Relaxed structures: ZrTiGe2Si2

In ZrTiGe2Si2, a fraction x of the Zr atoms was replaced by Hf. Every composition used one cell of 12 atoms with 2 of these sites, and the atoms and the lattice relaxed.

ZrTiGe2Si2 (F222), relaxed in revTPSS (VASP):
{"group": "F222", "cell": {"a": 5.015, "b": 8.565, "c": 8.863}, "sites": [["Ge", "8i", 0.25, 0.0873, 0.25], ["Si", "8f", 0, 0.1593, 0], ["Ti", "4b", 0, 0, 0.5], ["Zr", "4d", 0.25, 0.25, 0.75]]}

HfZrTi2Ge4Si4 (C222), relaxed in PBEsol (VASP):
{"group": "C222", "cell": {"a": 8.56, "b": 8.823, "c": 5.001}, "sites": [["Ge", "4e", 0.1624, 0, 0], ["Ge", "4f", 0.1636, 0.5, 0.5], ["Hf", "2d", 0, 0, 0.5], ["Si", "8l", 0.0901, 0.2493, 0.7492], ["Ti", "4k", 0.25, 0.25, 0.2501], ["Zr", "2b", 0, 0.5, 0]]}

HfZrTi2Ge4Si4 (C222), relaxed in revTPSS (VASP):
{"group": "C222", "cell": {"a": 8.542, "b": 8.839, "c": 4.998}, "sites": [["Ge", "4e", 0.1621, 0, 0], ["Ge", "4f", 0.1635, 0.5, 0.5], ["Hf", "2d", 0, 0, 0.5], ["Si", "8l", 0.0903, 0.2492, 0.749], ["Ti", "4k", 0.25, 0.25, 0.2501], ["Zr", "2b", 0, 0.5, 0]]}

HfTiGe2Si2 (F222), relaxed in r2SCAN (VASP):
{"group": "F222", "cell": {"a": 5.014, "b": 8.62, "c": 8.824}, "sites": [["Ge", "8i", 0.25, 0.0882, 0.25], ["Hf", "4d", 0.25, 0.25, 0.75], ["Si", "8f", 0, 0.1579, 0], ["Ti", "4b", 0, 0, 0.5]]}

HfTiGe2Si2 (F222), relaxed in revTPSS (VASP):
{"group": "F222", "cell": {"a": 4.983, "b": 8.518, "c": 8.816}, "sites": [["Ge", "8i", 0.25, 0.0871, 0.25], ["Hf", "4d", 0.25, 0.25, 0.75], ["Si", "8f", 0, 0.1601, 0], ["Ti", "4b", 0, 0, 0.5]]}
